Relaxed structures: Sr2Au3Sb3O8

In Sr2Au3Sb3O8, every Sr atom was replaced by Ca or Pb. Each began in the structure of Sr2Au3Sb3O8, and the atoms and the lattice relaxed within its symmetry.

Ca2Au3Sb3O8 (R32), held on the lattice of Sr2Au3Sb3O8, relaxed in PBE (VASP):
{"group": "R32", "cell": {"a": 8.9, "c": 11.026}, "sites": [["Au", "9e", 0, 0.7475, 0.5], ["Ca", "6c", 0, 0, 0.2785], ["O", "3a", 0, 0, 0], ["O", "3b", 0, 0, 0.5], ["O", "9d", 0, 0.4976, 0], ["O", "9e", 0, 0.4956, 0.5], ["Sb", "9d", 0, 0.2502, 0]]}
